Relaxed structures: Nb2WMoS6Se2

Biaxial strain was applied to a sheet of Nb2WMoS6Se2 in its plane. Positive strain is tensile. Only the atoms relaxed in the strained cells.

A sheet of Nb2WMoS6Se2, relaxed in PBEsol (GPAW):
12
Lattice="6.525 -0.004 0 -3.2596 5.6525 0 0 0 16.3193" pbc="T T F"
Se 4.918 0.925 6.522
Se 0.025 3.754 6.507
S 1.607 0.953 6.718
S 3.242 3.78 6.718
Nb -1.622 2.837 8.247
Mo 1.63 2.826 8.241
W -3.251 5.647 8.244
Nb -0.003 5.639 8.247
S 4.92 0.924 9.752
S 1.602 0.957 9.777
S 0.027 3.753 9.769
S 3.235 3.782 9.777

A sheet of Nb2WMoS6Se2, -0.75% biaxial strain in its plane, relaxed in PBEsol (GPAW):
12
Lattice="6.4761 -0.0043 0 -3.2354 5.61 0 0 0 16.3193" pbc="T T F"
Se 4.881 0.918 6.516
Se 0.023 3.726 6.492
S 1.597 0.947 6.71
S 3.217 3.749 6.71
Nb -1.606 2.82 8.247
Mo 1.613 2.807 8.241
W -3.225 5.604 8.244
Nb -0.004 5.59 8.247
S 4.882 0.917 9.759
S 1.593 0.952 9.785
S 0.026 3.725 9.785
S 3.211 3.75 9.785

A sheet of Nb2WMoS6Se2, +0.75% biaxial strain in its plane, relaxed in PBEsol (GPAW):
12
Lattice="6.574 -0.0044 0 -3.2843 5.6948 0 0 0 16.3193" pbc="T T F"
Se 4.956 0.931 6.53
Se 0.026 3.781 6.519
S 1.618 0.959 6.726
S 3.266 3.81 6.726
Mo 1.645 2.845 8.241
Nb -1.637 2.856 8.248
W -3.275 5.69 8.244
Nb -0.002 5.684 8.248
S 4.959 0.929 9.744
S 1.611 0.964 9.769
S 0.027 3.78 9.755
S 3.258 3.813 9.769

A sheet of Nb2WMoS6Se2, +1.5% biaxial strain in its plane, relaxed in PBEsol (GPAW):
12
Lattice="6.6229 -0.0044 0 -3.3088 5.7372 0 0 0 16.3193" pbc="T T F"
Se 4.994 0.937 6.536
Se 0.027 3.809 6.531
S 1.629 0.965 6.734
S 3.291 3.84 6.734
Nb -1.651 2.875 8.25
Mo 1.659 2.865 8.241
W -3.301 5.733 8.244
Nb -0.001 5.729 8.25
S 4.997 0.935 9.736
S 0.028 3.808 9.742
S 1.62 0.97 9.761
S 3.282 3.845 9.761
